Tetragonal PdCuAsS from first principles

PdCuAsS was built from PdCuAsO (P4/nmm) by replacing O by S.

Method
r2SCAN: meta-GGA DFT, gave the structure
PBEsol: plane-wave DFT, relaxed for itself
MACE-MPA-0: machine-learned potential, relaxed for itself

Computing times, on virtual CPUs of a shared AMD EPYC server
Method | k-points | One run
r2SCAN | 10×10×5 | 1.7 min on 1 CPU
PBEsol | 10×10×5 | 70 s on 1 CPU
HSE06 | 10×10×5 | 46 s on 12 CPUs
MACE-MPA-0 | n/a | under 1 s on 1 CPU
PBEsol+DMFT (w2dynamics) | 8×8×4 | not given
One run is the wall time to compute the 8-atom cell from scratch, at fixed geometry with those k-points, plus any analysis of its bands, orbitals and charges, which differs between methods. DMFT's k-points and times are for primitive cells, which can have fewer atoms, and one run covers its bands and all the iterations of its loop.

A machine-learned potential finds that this structure, once disturbed, distorts and gains at least 28 meV per atom. The formation energy's elemental references include the S8 molecule.

Structure
{"space_group": "P4/nmm (No. 129, origin choice 1)", "abc_angstrom": [4.34, 4.34, 8.791], "angles": [90, 90, 90], "sites": [["S", "2b", 0, 0, 0.5], ["Cu", "2c", 0.5, 0, 0.4125], ["As", "2c", 0.5, 0, 0.1337], ["Pd", "2a", 0, 0, 0]]}

Cu has 1 As at 2.45 and 4 S at 2.30 Å.

Stability
At 0 K, r2SCAN finds no imaginary vibration at the zone centre, though MACE-MPA-0 finds it unstable, with imaginary vibration at the zone centre (down to 31i cm⁻¹).

Properties
Formation energy (eV/atom): r2SCAN gives −0.122, PBEsol gives −0.087, MACE-MPA-0 gives −0.096
Volume per atom (Å³): r2SCAN gives 20.69, PBEsol gives 20.17, MACE-MPA-0 gives 21.38
Bulk modulus (GPa): PBEsol gives 79
Shear modulus (GPa): PBEsol gives 11
Debye temperature from elasticity (K): PBEsol gives 176
Highest TO phonon at Γ (cm⁻¹): r2SCAN gives 341, PBEsol gives 350, MACE-MPA-0 gives 307

It has no band gap in r2SCAN. It has none in HSE06 either. Dynamical mean-field theory (PBEsol+DMFT in w2dynamics; U = 9.4 eV and J = 0.98 eV on Cu d; U = 5.2 eV and J = 0.7 eV on Pd d; a static U of 2 eV on As p and 3 eV on S p) describes the paramagnet at 600 K. Such results depend on U and J, and some true Mott insulators stay metals. The paramagnet is a Fermi liquid. It has a mass enhancement of 1.0 and no large unscreened d moment.